Computed properties of K2H4SnS2O10 (P-1)

K2H4SnS2O10 was modelled from K2H4FeS2O10 (P-1) by replacing Fe by Sn.

r2SCAN: meta-GGA DFT (VASP), gave the structure
HSE06: hybrid DFT (VASP), at the r2SCAN geometry

Computing times, on virtual CPUs of a shared Intel Xeon server
Method | k-points | One run
r2SCAN (VASP) | 5×4×4 | not given
r2SCAN (GPAW) | 5×4×4 | 18 min on 8 CPUs
TASK (VASP) | 5×4×4 | not given
HSE06 (VASP) | 3×2×2 | not given
M06-SX (VASP) | 3×2×2 | not given
One run is the wall time to compute the 19-atom cell from scratch, at fixed geometry with those k-points, plus any analysis of its bands, orbitals and charges, which differs between methods.

A machine-learned potential finds that this structure, once disturbed, distorts and gains at least 9 meV per atom. The formation energy's elemental references include the S8 molecule.

{"space_group": "P-1 (No. 2)", "abc_angstrom": [5.77, 6.249, 7.529], "angles": [105.25, 97.84, 105.58], "sites": [["H", "2i", 0.908, 0.0383, 0.3543], ["H", "2i", 0.1776, 0.1918, 0.4264], ["O", "2i", 0.0748, 0.0364, 0.3416], ["O", "2i", 0.841, 0.3324, 0.1181], ["O", "2i", 0.2769, 0.4609, 0.6079], ["O", "2i", 0.6269, 0.119, 0.3071], ["O", "2i", 0.4118, 0.2924, 0.1132], ["S", "2i", 0.6506, 0.3203, 0.2343], ["K", "2i", 0.2993, 0.6845, 0.289], ["Sn", "1a", 0, 0, 0]]}

Method | Band gap (eV) | Formation energy (eV/atom) | Volume per atom (Å³) | Harmonic-mean electron mass (m_e)
r2SCAN | 3.73 | −1.542 | 12.94 | 2.103
HSE06 | 4.60 | n/a | n/a | n/a

In r2SCAN the gap is indirect; the valence edge is mainly O p and Sn s; the conduction edge is mainly Sn p. The machine-learned potential MACE-MPA-0 disagrees on the volume per atom, giving 14.16 Å³.

At 0 K, the machine-learned potential MACE-MPA-0 finds it unstable, with imaginary vibration at the zone centre (down to 40i cm⁻¹).